Relaxed structures: GaP

In GaP, one Ga atom in 26 was replaced by Ge or In. All runs used one cell of 52 atoms, in which the atoms and the lattice relaxed.

GaP (R-3m), relaxed in r2SCAN:
{"group": "R-3m", "cell": {"a": 3.842, "c": 19.113}, "sites": [["Ga", "6c", 0, 0, 0.4358], ["P", "6c", 0, 0, 0.0577]]}

GaP (R-3m), relaxed in r2SCAN+D3(BJ):
{"group": "R-3m", "cell": {"a": 3.822, "c": 19.029}, "sites": [["Ga", "6c", 0, 0, 0.4358], ["P", "6c", 0, 0, 0.0578]]}

Ge substituting for Ga in GaP (R-3m), 1 in 26, relaxed in r2SCAN:
{"group": "R3", "cell": {"a": 13.823, "c": 19.178}, "sites": [["Ga", "3a", 0, 0, 0.5862], ["Ga", "9b", 0.0244, 0.5873, 0.3837], ["Ga", "9b", 0.0248, 0.5897, 0.2563], ["Ga", "9b", 0.0516, 0.1802, 0.9239], ["Ga", "9b", 0.0523, 0.1794, 0.0514], ["Ga", "9b", 0.1014, 0.3587, 0.384], ["Ga", "9b", 0.1027, 0.358, 0.2566], ["Ga", "9b", 0.1793, 0.1279, 0.2568], ["Ga", "9b", 0.1799, 0.128, 0.3845], ["Ge", "3a", 0, 0, 0.7164], ["P", "3a", 0, 0, 0.0964], ["P", "3a", 0, 0, 0.2118], ["P", "9b", 0.0254, 0.5907, 0.763], ["P", "9b", 0.0259, 0.5905, 0.8784], ["P", "9b", 0.0516, 0.1809, 0.5455], ["P", "9b", 0.052, 0.1797, 0.4298], ["P", "9b", 0.1022, 0.3597, 0.7631], ["P", "9b", 0.1025, 0.3591, 0.8784], ["P", "9b", 0.178, 0.1271, 0.8785], ["P", "9b", 0.1786, 0.1279, 0.7625]]}

Ge substituting for Ga in GaP (R-3m), 1 in 26, relaxed in PBEsol:
{"group": "R3", "cell": {"a": 13.781, "c": 19.134}, "sites": [["Ga", "3a", 0, 0, 0.1063], ["Ga", "9b", 0.0246, 0.4361, 0.769], ["Ga", "9b", 0.0254, 0.4348, 0.6417], ["Ga", "9b", 0.0515, 0.8722, 0.4355], ["Ga", "9b", 0.0519, 0.8721, 0.3079], ["Ga", "9b", 0.1017, 0.7437, 0.7693], ["Ga", "9b", 0.1039, 0.7461, 0.642], ["Ga", "9b", 0.1794, 0.0524, 0.6409], ["Ga", "9b", 0.1802, 0.0515, 0.7683], ["Ge", "3a", 0, 0, 0.9761], ["P", "3a", 0, 0, 0.4804], ["P", "3a", 0, 0, 0.596], ["P", "9b", 0.0258, 0.4359, 0.1471], ["P", "9b", 0.0265, 0.4355, 0.2626], ["P", "9b", 0.0507, 0.8718, 0.9298], ["P", "9b", 0.0509, 0.8729, 0.8137], ["P", "9b", 0.1013, 0.7426, 0.2628], ["P", "9b", 0.1021, 0.7428, 0.1472], ["P", "9b", 0.1797, 0.052, 0.2627], ["P", "9b", 0.1811, 0.0516, 0.1467]]}

Ge substituting for Ga in GaP (R-3m), 1 in 26, relaxed in r2SCAN+D3(BJ):
{"group": "R3", "cell": {"a": 13.752, "c": 19.095}, "sites": [["Ga", "3a", 0, 0, 0.894], ["Ga", "9b", 0.0244, 0.5873, 0.6913], ["Ga", "9b", 0.0247, 0.5897, 0.5641], ["Ga", "9b", 0.0515, 0.1802, 0.2317], ["Ga", "9b", 0.0523, 0.1794, 0.359], ["Ga", "9b", 0.1015, 0.3587, 0.6916], ["Ga", "9b", 0.1027, 0.358, 0.5644], ["Ga", "9b", 0.1793, 0.1279, 0.5646], ["Ga", "9b", 0.1799, 0.1279, 0.6921], ["Ge", "3a", 0, 0, 0.024], ["P", "3a", 0, 0, 0.4041], ["P", "3a", 0, 0, 0.5195], ["P", "9b", 0.0254, 0.5907, 0.0706], ["P", "9b", 0.0259, 0.5905, 0.1861], ["P", "9b", 0.0516, 0.1809, 0.8533], ["P", "9b", 0.052, 0.1797, 0.7374], ["P", "9b", 0.1022, 0.3597, 0.0707], ["P", "9b", 0.1026, 0.3591, 0.1862], ["P", "9b", 0.178, 0.1271, 0.1862], ["P", "9b", 0.1786, 0.128, 0.0702]]}

In substituting for Ga in GaP (R-3m), 1 in 26, relaxed in r2SCAN:
{"group": "R3", "cell": {"a": 13.893, "c": 19.181}, "sites": [["Ga", "3a", 0, 0, 0.1874], ["Ga", "9b", 0.0247, 0.4344, 0.7182], ["Ga", "9b", 0.0264, 0.4362, 0.8466], ["Ga", "9b", 0.0505, 0.8709, 0.3851], ["Ga", "9b", 0.0511, 0.8716, 0.5133], ["Ga", "9b", 0.1002, 0.7425, 0.7168], ["Ga", "9b", 0.1031, 0.7423, 0.8452], ["Ga", "9b", 0.1792, 0.0499, 0.7174], ["Ga", "9b", 0.1799, 0.0515, 0.8457], ["In", "3a", 0, 0, 0.0536], ["P", "3a", 0, 0, 0.5578], ["P", "3a", 0, 0, 0.6729], ["P", "9b", 0.0249, 0.4365, 0.3395], ["P", "9b", 0.0255, 0.4359, 0.2243], ["P", "9b", 0.0521, 0.8707, 0.8887], ["P", "9b", 0.0546, 0.8657, 0.0032], ["P", "9b", 0.1029, 0.744, 0.2245], ["P", "9b", 0.1046, 0.7454, 0.3396], ["P", "9b", 0.1792, 0.0502, 0.3415], ["P", "9b", 0.1804, 0.0516, 0.2266]]}

In substituting for Ga in GaP (R-3m), 1 in 26, relaxed in PBEsol:
{"group": "R3", "cell": {"a": 13.849, "c": 19.132}, "sites": [["Ga", "3a", 0, 0, 0.8896], ["Ga", "9b", 0.0243, 0.5908, 0.6934], ["Ga", "9b", 0.0276, 0.5911, 0.5651], ["Ga", "9b", 0.0498, 0.1792, 0.3596], ["Ga", "9b", 0.0516, 0.1799, 0.2312], ["Ga", "9b", 0.1009, 0.3581, 0.692], ["Ga", "9b", 0.1029, 0.3598, 0.5636], ["Ga", "9b", 0.1795, 0.1291, 0.6918], ["Ga", "9b", 0.1796, 0.1284, 0.5636], ["In", "3a", 0, 0, 0.0233], ["P", "3a", 0, 0, 0.4039], ["P", "3a", 0, 0, 0.5193], ["P", "9b", 0.0255, 0.5893, 0.1859], ["P", "9b", 0.0258, 0.5879, 0.0705], ["P", "9b", 0.0502, 0.1792, 0.7353], ["P", "9b", 0.0517, 0.1805, 0.8505], ["P", "9b", 0.1025, 0.3589, 0.1861], ["P", "9b", 0.1033, 0.3582, 0.0707], ["P", "9b", 0.1814, 0.1292, 0.1883], ["P", "9b", 0.1888, 0.1342, 0.0735]]}

In substituting for Ga in GaP (R-3m), 1 in 26, relaxed in r2SCAN+D3(BJ):
{"group": "R3", "cell": {"a": 13.822, "c": 19.097}, "sites": [["Ga", "3a", 0, 0, 0.1105], ["Ga", "9b", 0.0248, 0.4343, 0.6414], ["Ga", "9b", 0.0265, 0.4362, 0.7696], ["Ga", "9b", 0.0504, 0.8709, 0.3083], ["Ga", "9b", 0.0511, 0.8716, 0.4363], ["Ga", "9b", 0.1002, 0.7425, 0.64], ["Ga", "9b", 0.1031, 0.7422, 0.7682], ["Ga", "9b", 0.1792, 0.0498, 0.6405], ["Ga", "9b", 0.1799, 0.0516, 0.7687], ["In", "3a", 0, 0, 0.9768], ["P", "3a", 0, 0, 0.4808], ["P", "3a", 0, 0, 0.596], ["P", "9b", 0.0249, 0.4366, 0.2626], ["P", "9b", 0.0255, 0.4359, 0.1473], ["P", "9b", 0.0521, 0.8707, 0.8117], ["P", "9b", 0.0546, 0.8656, 0.9263], ["P", "9b", 0.1029, 0.744, 0.1475], ["P", "9b", 0.1046, 0.7455, 0.2628], ["P", "9b", 0.1792, 0.0502, 0.2647], ["P", "9b", 0.1805, 0.0517, 0.1496]]}
